Relaxed structures: Hf2VPtSi4

A uniaxial stress strained Hf2VPtSi4 along [100]. Positive strain is tensile. Indices refer to the conventional cell of the ordered crystal (Pm). The atoms and the rest of the lattice relaxed, so that the only stress is the imposed one.

Hf2VPtSi4 (Pm), relaxed in r2SCAN (VASP):
{"group": "Pm", "cell": {"a": 5.084, "b": 3.602, "c": 6.976, "beta": 93.65}, "sites": [["Hf", "1a", 0.6205, 0, 0.3199], ["Hf", "1b", 0.3945, 0.5, 0.6604], ["Pt", "1a", 0.8403, 0, 0.8821], ["Si", "1a", 0.1346, 0, 0.4194], ["Si", "1a", 0.3216, 0, 0.9436], ["Si", "1b", 0.6467, 0.5, 0.0451], ["Si", "1b", 0.8873, 0.5, 0.5746], ["V", "1b", 0.1545, 0.5, 0.1549]]}

Hf2VPtSi4 (Pm), relaxed in PBEsol (Quantum ESPRESSO):
{"group": "Pm", "cell": {"a": 5.17, "b": 3.584, "c": 6.802, "beta": 96.29}, "sites": [["Hf", "1a", 0.6213, 0, 0.3301], ["Hf", "1b", 0.4087, 0.5, 0.6545], ["Pt", "1a", 0.8289, 0, 0.8785], ["Si", "1a", 0.1357, 0, 0.4159], ["Si", "1a", 0.3062, 0, 0.9321], ["Si", "1b", 0.6432, 0.5, 0.0491], ["Si", "1b", 0.9011, 0.5, 0.5936], ["V", "1b", 0.1549, 0.5, 0.1463]]}

Hf2VPtSi4 (Pm), -1% uniaxial strain along [100], relaxed in r2SCAN (VASP):
{"group": "Pm", "cell": {"a": 5.03, "b": 3.622, "c": 6.993, "beta": 92.52}, "sites": [["Hf", "1a", 0.6226, 0, 0.3153], ["Hf", "1b", 0.3888, 0.5, 0.6633], ["Pt", "1a", 0.845, 0, 0.8835], ["Si", "1a", 0.1366, 0, 0.4216], ["Si", "1a", 0.3253, 0, 0.9475], ["Si", "1b", 0.646, 0.5, 0.0427], ["Si", "1b", 0.8836, 0.5, 0.5659], ["V", "1b", 0.1521, 0.5, 0.1602]]}

Hf2VPtSi4 (Pm), -1% uniaxial strain along [100], relaxed in PBEsol (Quantum ESPRESSO):
{"group": "Pm", "cell": {"a": 5.112, "b": 3.585, "c": 6.858, "beta": 94.74}, "sites": [["Hf", "1a", 0.6209, 0, 0.3256], ["Hf", "1b", 0.4, 0.5, 0.6574], ["Pt", "1a", 0.8359, 0, 0.8776], ["Si", "1a", 0.1347, 0, 0.4174], ["Si", "1a", 0.315, 0, 0.9389], ["Si", "1b", 0.647, 0.5, 0.0472], ["Si", "1b", 0.8922, 0.5, 0.5854], ["V", "1b", 0.1543, 0.5, 0.1505]]}

Hf2VPtSi4 (Pm), +1% uniaxial strain along [100], relaxed in r2SCAN (VASP):
{"group": "Pm", "cell": {"a": 5.13, "b": 3.593, "c": 6.953, "beta": 94.38}, "sites": [["Hf", "1a", 0.6193, 0, 0.3225], ["Hf", "1b", 0.3984, 0.5, 0.6588], ["Pt", "1a", 0.838, 0, 0.8826], ["Si", "1a", 0.1336, 0, 0.4185], ["Si", "1a", 0.3187, 0, 0.9409], ["Si", "1b", 0.646, 0.5, 0.046], ["Si", "1b", 0.8906, 0.5, 0.5788], ["V", "1b", 0.1555, 0.5, 0.152]]}

Hf2VPtSi4 (Pm), +1% uniaxial strain along [100], relaxed in PBEsol (Quantum ESPRESSO):
{"group": "Pm", "cell": {"a": 5.216, "b": 3.579, "c": 6.767, "beta": 97.37}, "sites": [["Hf", "1a", 0.6217, 0, 0.333], ["Hf", "1b", 0.4137, 0.5, 0.6527], ["Pt", "1a", 0.8257, 0, 0.8786], ["Si", "1a", 0.1362, 0, 0.4145], ["Si", "1a", 0.2998, 0, 0.9268], ["Si", "1b", 0.6405, 0.5, 0.0499], ["Si", "1b", 0.9073, 0.5, 0.6008], ["V", "1b", 0.1551, 0.5, 0.1437]]}

Hf2VPtSi4 (Pm), +2% uniaxial strain along [100], relaxed in r2SCAN (VASP):
{"group": "Pm", "cell": {"a": 5.18, "b": 3.587, "c": 6.917, "beta": 95.14}, "sites": [["Hf", "1a", 0.6186, 0, 0.3255], ["Hf", "1b", 0.4025, 0.5, 0.6572], ["Pt", "1a", 0.8354, 0, 0.8826], ["Si", "1a", 0.1333, 0, 0.4176], ["Si", "1a", 0.3148, 0, 0.9379], ["Si", "1b", 0.6447, 0.5, 0.0467], ["Si", "1b", 0.8945, 0.5, 0.5832], ["V", "1b", 0.1563, 0.5, 0.1494]]}

Hf2VPtSi4 (Pm), +2% uniaxial strain along [100], relaxed in PBEsol (Quantum ESPRESSO):
{"group": "Pm", "cell": {"a": 5.268, "b": 3.577, "c": 6.726, "beta": 98.28}, "sites": [["Hf", "1a", 0.6223, 0, 0.3361], ["Hf", "1b", 0.4167, 0.5, 0.6515], ["Pt", "1a", 0.8231, 0, 0.8779], ["Si", "1a", 0.1364, 0, 0.4128], ["Si", "1a", 0.2942, 0, 0.9221], ["Si", "1b", 0.6389, 0.5, 0.0507], ["Si", "1b", 0.9124, 0.5, 0.6076], ["V", "1b", 0.156, 0.5, 0.1413]]}

Hf2VPtSi4 (Pm), +2% uniaxial strain along [100], other dimensions held, relaxed in r2SCAN (VASP):
{"group": "Pm", "cell": {"a": 5.185, "b": 3.602, "c": 6.98, "beta": 93.79}, "sites": [["Hf", "1a", 0.6205, 0, 0.3223], ["Hf", "1b", 0.3973, 0.5, 0.6588], ["Pt", "1a", 0.8381, 0, 0.8852], ["Si", "1a", 0.1344, 0, 0.4183], ["Si", "1a", 0.3174, 0, 0.9404], ["Si", "1b", 0.6448, 0.5, 0.0454], ["Si", "1b", 0.8906, 0.5, 0.5782], ["V", "1b", 0.1569, 0.5, 0.1514]]}

Hf2VPtSi4 (Pm), +2% uniaxial strain along [100], other dimensions held, relaxed in PBEsol (Quantum ESPRESSO):
{"group": "Pm", "cell": {"a": 5.27, "b": 3.584, "c": 6.808, "beta": 96.32}, "sites": [["Hf", "1a", 0.6243, 0, 0.332], ["Hf", "1b", 0.4119, 0.5, 0.6536], ["Pt", "1a", 0.8264, 0, 0.8807], ["Si", "1a", 0.1378, 0, 0.4151], ["Si", "1a", 0.2988, 0, 0.9279], ["Si", "1b", 0.6394, 0.5, 0.0484], ["Si", "1b", 0.906, 0.5, 0.5985], ["V", "1b", 0.1553, 0.5, 0.1437]]}
